Relaxed structures: BaMgZn2Al2

In BaMgZn2Al2, one Zn atom in 8 was replaced by Ga or In. All runs used one cell of 24 atoms, in which the atoms and the lattice relaxed.

BaMgZn2Al2 (P-3m1), relaxed in PBEsol (our DFT code):
{"group": "P-3m1", "cell": {"a": 4.446, "c": 7.79}, "sites": [["Al", "2d", "1/3", "2/3", 0.6911], ["Ba", "1a", 0, 0, 0], ["Mg", "1b", 0, 0, 0.5], ["Zn", "2d", "1/3", "2/3", 0.3152]]}

BaMgZn2Al2 (P-3m1), relaxed in BEEF-vdW (VASP):
{"group": "P-3m1", "cell": {"a": 4.533, "c": 7.9}, "sites": [["Al", "2d", "1/3", "2/3", 0.6895], ["Ba", "1a", 0, 0, 0], ["Mg", "1b", 0, 0, 0.5], ["Zn", "2d", "1/3", "2/3", 0.3133]]}

BaMgZn2Al2 (P-3m1), relaxed in HSE06 (our DFT code):
{"group": "P-3m1", "cell": {"a": 4.509, "c": 7.936}, "sites": [["Al", "2d", "1/3", "2/3", 0.3092], ["Ba", "1a", 0, 0, 0], ["Mg", "1b", 0, 0, 0.5], ["Zn", "2d", "1/3", "2/3", 0.6843]]}

Ga substituting for Zn in BaMgZn2Al2 (P-3m1), 1 in 8, relaxed in r2SCAN (our DFT code):
{"group": "P3m1", "cell": {"a": 8.939, "c": 7.934}, "sites": [["Al", "1a", 0, 0, 0.3243], ["Al", "1b", "1/3", "2/3", 0.6896], ["Al", "3d", 0.3363, 0.1682, 0.6856], ["Al", "3d", 0.5002, 0.0003, 0.3105], ["Ba", "1c", "2/3", "1/3", 0.9986], ["Ba", "3d", 0.166, 0.3319, 0.0005], ["Ga", "1a", 0, 0, 0.6959], ["Mg", "1c", "2/3", "1/3", 0.4957], ["Mg", "3d", 0.1683, 0.3367, 0.4986], ["Zn", "1b", "1/3", "2/3", 0.3169], ["Zn", "3d", 0.0007, 0.5004, 0.6816], ["Zn", "3d", 0.3342, 0.1671, 0.3161]]}

Ga substituting for Zn in BaMgZn2Al2 (P-3m1), 1 in 8, relaxed in PBEsol (our DFT code):
{"group": "P3m1", "cell": {"a": 8.915, "c": 7.759}, "sites": [["Al", "1a", 0, 0, 0.3189], ["Al", "1b", "1/3", "2/3", 0.6937], ["Al", "3d", 0.3365, 0.1683, 0.6901], ["Al", "3d", 0.5001, 0.0002, 0.3065], ["Ba", "1c", "2/3", "1/3", 0.9988], ["Ba", "3d", 0.1658, 0.3317, 0.0003], ["Ga", "1a", 0, 0, 0.6975], ["Mg", "1c", "2/3", "1/3", 0.4962], ["Mg", "3d", 0.1681, 0.3363, 0.499], ["Zn", "1b", "1/3", "2/3", 0.3126], ["Zn", "3d", 0.0007, 0.5003, 0.6852], ["Zn", "3d", 0.3341, 0.1671, 0.3132]]}

Ga substituting for Zn in BaMgZn2Al2 (P-3m1), 1 in 8, relaxed in BEEF-vdW (VASP):
{"group": "P3m1", "cell": {"a": 9.092, "c": 7.865}, "sites": [["Al", "1b", "1/3", "2/3", 0.3237], ["Al", "1c", "2/3", "1/3", 0.6928], ["Al", "3d", 0.1655, 0.331, 0.6881], ["Al", "3d", 0.3331, 0.1666, 0.3083], ["Ba", "1a", 0, 0, 0.9986], ["Ba", "3d", 0.0018, 0.5009, 0.0005], ["Ga", "1b", "1/3", "2/3", 0.6964], ["Mg", "1a", 0, 0, 0.497], ["Mg", "3d", 0.5015, 0.003, 0.4994], ["Zn", "1c", "2/3", "1/3", 0.3101], ["Zn", "3d", 0.1662, 0.3324, 0.3109], ["Zn", "3d", 0.3339, 0.167, 0.6866]]}

Ga substituting for Zn in BaMgZn2Al2 (P-3m1), 1 in 8, relaxed in HSE06 (our DFT code):
{"group": "P3m1", "cell": {"a": 9.029, "c": 7.912}, "sites": [["Al", "1a", 0, 0, 0.3218], ["Al", "1b", "1/3", "2/3", 0.6938], ["Al", "3d", 0.3354, 0.1677, 0.691], ["Al", "3d", 0.5001, 0.0001, 0.3062], ["Ba", "1c", "2/3", "1/3", 0.9987], ["Ba", "3d", 0.1657, 0.3314, 0.0004], ["Ga", "1a", 0, 0, 0.6961], ["Mg", "1c", "2/3", "1/3", 0.4958], ["Mg", "3d", 0.1684, 0.3367, 0.4988], ["Zn", "1b", "1/3", "2/3", 0.3124], ["Zn", "3d", 0.0007, 0.5003, 0.6848], ["Zn", "3d", 0.3343, 0.1672, 0.3128]]}

In substituting for Zn in BaMgZn2Al2 (P-3m1), 1 in 8, relaxed in r2SCAN (our DFT code):
{"group": "P3m1", "cell": {"a": 9.005, "c": 7.962}, "sites": [["Al", "1a", 0, 0, 0.3102], ["Al", "1c", "2/3", "1/3", 0.6917], ["Al", "3d", 0.0158, 0.5079, 0.3137], ["Al", "3d", 0.1669, 0.3338, 0.6873], ["Ba", "1b", "1/3", "2/3", 0.9987], ["Ba", "3d", 0.3296, 0.1648, 0.9972], ["In", "1c", "2/3", "1/3", 0.3004], ["Mg", "1b", "1/3", "2/3", 0.5095], ["Mg", "3d", 0.3289, 0.1645, 0.5035], ["Zn", "1a", 0, 0, 0.6837], ["Zn", "3d", 0.0003, 0.5001, 0.6828], ["Zn", "3d", 0.1653, 0.3307, 0.3173]]}

In substituting for Zn in BaMgZn2Al2 (P-3m1), 1 in 8, relaxed in PBEsol (our DFT code):
{"group": "P3m1", "cell": {"a": 8.982, "c": 7.78}, "sites": [["Al", "1a", 0, 0, 0.3066], ["Al", "1c", "2/3", "1/3", 0.6974], ["Al", "3d", 0.0161, 0.508, 0.3089], ["Al", "3d", 0.1669, 0.3337, 0.6912], ["Ba", "1b", "1/3", "2/3", 0.9984], ["Ba", "3d", 0.3293, 0.1647, 0.9975], ["In", "1c", "2/3", "1/3", 0.2981], ["Mg", "1b", "1/3", "2/3", 0.5091], ["Mg", "3d", 0.3295, 0.1647, 0.5033], ["Zn", "1a", 0, 0, 0.6874], ["Zn", "3d", 0.0001, 0.5001, 0.686], ["Zn", "3d", 0.1651, 0.3302, 0.314]]}

In substituting for Zn in BaMgZn2Al2 (P-3m1), 1 in 8, relaxed in BEEF-vdW (VASP):
{"group": "P3m1", "cell": {"a": 9.166, "c": 7.886}, "sites": [["Al", "1a", 0, 0, 0.3049], ["Al", "1b", "1/3", "2/3", 0.6926], ["Al", "3d", 0.3494, 0.1747, 0.6883], ["Al", "3d", 0.5003, 0.0006, 0.3111], ["Ba", "1c", "2/3", "1/3", 0.0012], ["Ba", "3d", 0.1685, 0.337, 0.0028], ["In", "1a", 0, 0, 0.7001], ["Mg", "1c", "2/3", "1/3", 0.4911], ["Mg", "3d", 0.1689, 0.3378, 0.4969], ["Zn", "1b", "1/3", "2/3", 0.3103], ["Zn", "3d", 0.0035, 0.5017, 0.6888], ["Zn", "3d", 0.3334, 0.1667, 0.3119]]}

In substituting for Zn in BaMgZn2Al2 (P-3m1), 1 in 8, relaxed in HSE06 (our DFT code):
{"group": "P3m1", "cell": {"a": 9.096, "c": 7.936}, "sites": [["Al", "1b", "1/3", "2/3", 0.3051], ["Al", "1c", "2/3", "1/3", 0.6945], ["Al", "3d", 0.1594, 0.3188, 0.6925], ["Al", "3d", 0.3329, 0.1664, 0.3085], ["Ba", "1a", 0, 0, 0.0013], ["Ba", "3d", 0.5014, 0.0028, 0.0024], ["In", "1b", "1/3", "2/3", 0.6968], ["Mg", "1a", 0, 0, 0.4921], ["Mg", "3d", 0.5025, 0.005, 0.4963], ["Zn", "1c", "2/3", "1/3", 0.3115], ["Zn", "3d", 0.1665, 0.333, 0.3137], ["Zn", "3d", 0.3359, 0.1679, 0.6862]]}
